Relaxed structures: LuScHfO5

One point defect at a time was put into LuScHfO5: O vacancy (site 1 of 5); Hf-on-Sc antisite. The perfect cell has 32 atoms. Its lattice was held, and the atoms relaxed.

LuScHfO5 (Cmc21), relaxed in r2SCAN:
{"group": "Cmc2_1", "cell": {"a": 3.968, "b": 10.547, "c": 10.772}, "sites": [["Hf", "4a", 0, 0.3655, 0.0602], ["Lu", "4a", 0, 0.309, 0.7513], ["O", "4a", 0, 0.1897, 0.5688], ["O", "4a", 0, 0.2004, 0.935], ["O", "4a", 0, 0.2785, 0.2458], ["O", "4a", 0, 0.4533, 0.6113], ["O", "4a", 0, 0.4541, 0.8898], ["Sc", "4a", 0, 0.363, 0.4379]]}

A neutral O vacancy (site 1 of 5) in LuScHfO5 (Cmc21), 32-atom cell, relaxed in r2SCAN:
31
Lattice="1.9841 5.2735 0 -7.9365 0 0 3.9682 0 10.7719" pbc="T T T"
Hf 0.001 3.83 0.665
Hf -3.967 3.855 0.652
O -5.952 3.263 0.76
O -1.984 3.267 0.764
O -1.974 0.479 1.112
O -5.961 0.492 1.2
Lu -5.948 2.002 2.717
Lu -1.988 1.985 2.69
O -3.965 2.924 2.653
O -0.003 2.908 2.668
O -5.941 0.479 4.212
O -1.995 0.469 4.191
O -1.986 3.142 4.675
O 1.986 3.158 4.693
Sc -3.963 3.821 4.72
Sc -0.005 3.815 4.719
Hf -1.989 1.418 6.034
Hf 1.989 1.425 6.046
O -3.967 2.015 6.139
O -0.001 1.999 6.134
O -0.01 4.781 6.581
O 3.977 4.786 6.595
O -1.993 2.342 8.033
O 1.992 2.347 8.039
Lu -0.007 3.273 8.094
Lu 3.976 3.305 8.112
O -0.006 4.795 9.591
Sc -1.982 1.449 10.1
Sc 1.981 1.462 10.056
O 0.001 2.118 10.066
O 3.968 2.178 10.059

A neutral O vacancy (site 1 of 5) in LuScHfO5 (Cmc21), 32-atom cell, relaxed in PBEsol:
31
Lattice="1.9779 5.2558 0 -7.9117 0 0 3.9559 0 10.7259" pbc="T T T"
Hf -3.956 3.841 0.646
Hf 0.002 3.816 0.666
O -5.933 3.248 0.758
O -1.978 3.248 0.758
O -1.968 0.48 1.102
O -5.941 0.493 1.195
O -3.952 2.918 2.645
Lu -5.928 2.001 2.708
Lu -1.983 1.982 2.679
O -0.003 2.9 2.657
O -5.921 0.474 4.191
O -1.989 0.463 4.168
O -1.98 3.131 4.652
O 1.98 3.148 4.672
Sc -3.951 3.807 4.703
Sc -0.005 3.8 4.703
Hf -1.983 1.414 6.005
Hf 1.983 1.42 6.02
O -3.954 2.014 6.114
O -0.001 1.996 6.108
O -0.01 4.761 6.553
O 3.965 4.766 6.566
O -1.987 2.33 8.002
O 1.987 2.336 8.011
Lu -0.009 3.256 8.061
Lu 3.965 3.291 8.077
O -0.008 4.783 9.546
Sc 1.976 1.471 10.015
O 0.001 2.11 10.021
O 3.956 2.173 10.015
Sc -1.977 1.444 10.06

A neutral O vacancy (site 1 of 5) in LuScHfO5 (Cmc21), 32-atom cell, relaxed in r2SCAN+rVV10:
31
Lattice="1.9788 5.262 0 -7.9151 0 0 3.9575 0 10.7426" pbc="T T T"
Hf -3.956 3.847 0.65
Hf 0 3.822 0.666
O -5.936 3.255 0.756
O -1.979 3.258 0.76
O -1.968 0.479 1.11
O -5.946 0.492 1.199
O -3.954 2.921 2.648
Lu -5.931 2 2.71
Lu -1.983 1.981 2.682
O -0.003 2.905 2.661
O -5.923 0.478 4.197
O -1.991 0.467 4.176
O -1.981 3.137 4.662
O 1.981 3.154 4.681
Sc -3.952 3.813 4.705
Sc -0.005 3.806 4.705
Hf -1.985 1.415 6.019
Hf 1.985 1.422 6.031
O -3.956 2.013 6.122
O -0.001 1.994 6.116
O -0.011 4.769 6.566
O 3.968 4.775 6.578
O -1.988 2.335 8.013
O 1.988 2.341 8.019
Lu -0.007 3.264 8.072
Lu 3.965 3.301 8.092
O -0.006 4.785 9.562
Sc 1.977 1.455 10.026
O 0.002 2.11 10.039
O 3.956 2.17 10.033
Sc -1.977 1.446 10.07

A neutral Hf-on-Sc antisite in LuScHfO5 (Cmc21), 32-atom cell, relaxed in r2SCAN:
32
Lattice="1.9841 5.2735 0 -7.9365 0 0 3.9682 0 10.7719" pbc="T T T"
Hf -0.003 3.848 0.65
Hf -3.966 3.853 0.627
O -5.948 3.268 0.757
O -1.989 3.269 0.755
O -5.948 0.483 1.206
O -1.99 0.483 1.204
Lu -5.967 2.007 2.676
Lu -1.97 1.994 2.692
O -3.97 2.95 2.694
O 0.001 2.916 2.654
O -5.957 0.468 4.191
O -1.975 0.494 4.204
O -2.009 3.198 4.678
O 2.01 3.167 4.685
Hf -3.963 3.82 4.698
Sc -0.004 3.832 4.704
Hf -1.973 1.401 6.057
Hf 1.973 1.443 6.076
O -3.964 2.035 6.094
O -0.002 2.001 6.109
O -0.003 4.781 6.596
O 3.967 4.776 6.567
O -1.988 2.34 8.033
O 1.988 2.336 8.022
Lu -0.007 3.256 8.097
Lu 3.975 3.252 8.121
O -0.002 4.786 9.582
O 3.972 4.787 9.581
Sc 1.982 1.447 10.109
Sc -1.982 1.451 10.1
O 0.001 2.115 10.063
O 3.966 2.117 10.068

A neutral Hf-on-Sc antisite in LuScHfO5 (Cmc21), 32-atom cell, relaxed in PBEsol:
32
Lattice="1.9779 5.2558 0 -7.9117 0 0 3.9559 0 10.7259" pbc="T T T"
Hf -3.954 3.838 0.62
Hf -0.003 3.834 0.644
O -1.982 3.253 0.75
O -5.93 3.252 0.751
O -5.931 0.485 1.201
O -1.983 0.486 1.199
O 0.001 2.913 2.647
Lu -5.948 2.01 2.664
Lu -1.963 1.996 2.682
O -3.957 2.945 2.683
O -5.937 0.469 4.169
O -1.971 0.488 4.181
O -1.998 3.187 4.659
O 1.999 3.16 4.664
Hf -3.951 3.808 4.682
Sc -0.005 3.818 4.688
Hf -1.967 1.397 6.028
Hf 1.967 1.44 6.049
O -3.952 2.031 6.069
O -0.003 1.997 6.083
O 3.955 4.761 6.544
O -0.002 4.76 6.566
O -1.982 2.326 8.004
O 1.982 2.324 7.993
Lu -0.007 3.235 8.063
Lu 3.963 3.233 8.088
O -0.002 4.773 9.535
O 3.959 4.774 9.536
O 0.001 2.103 10.017
O 3.954 2.107 10.023
Sc -1.976 1.446 10.062
Sc 1.976 1.442 10.07

A neutral Hf-on-Sc antisite in LuScHfO5 (Cmc21), 32-atom cell, relaxed in r2SCAN+rVV10:
32
Lattice="1.9788 5.262 0 -7.9151 0 0 3.9575 0 10.7426" pbc="T T T"
Hf -3.955 3.846 0.626
Hf -0.003 3.841 0.649
O -1.983 3.262 0.749
O -5.932 3.261 0.752
O -5.932 0.484 1.206
O -1.986 0.485 1.202
O 0.001 2.914 2.646
Lu -5.951 2.006 2.67
Lu -1.965 1.993 2.685
O -3.959 2.947 2.684
O -5.941 0.47 4.178
O -1.97 0.493 4.189
O -2.002 3.191 4.667
O 2.004 3.162 4.674
Hf -3.952 3.813 4.684
Sc -0.003 3.822 4.69
Hf -1.968 1.397 6.041
Hf 1.967 1.438 6.062
O -3.954 2.031 6.077
O -0.003 1.997 6.091
O -0.002 4.768 6.579
O 3.957 4.764 6.552
O -1.983 2.33 8.016
O 1.982 2.327 8.006
Lu -0.007 3.246 8.074
Lu 3.964 3.242 8.098
O -0.003 4.777 9.552
O 3.962 4.778 9.551
O 0.001 2.107 10.038
O 3.956 2.11 10.044
Sc -1.977 1.448 10.071
Sc 1.977 1.445 10.079
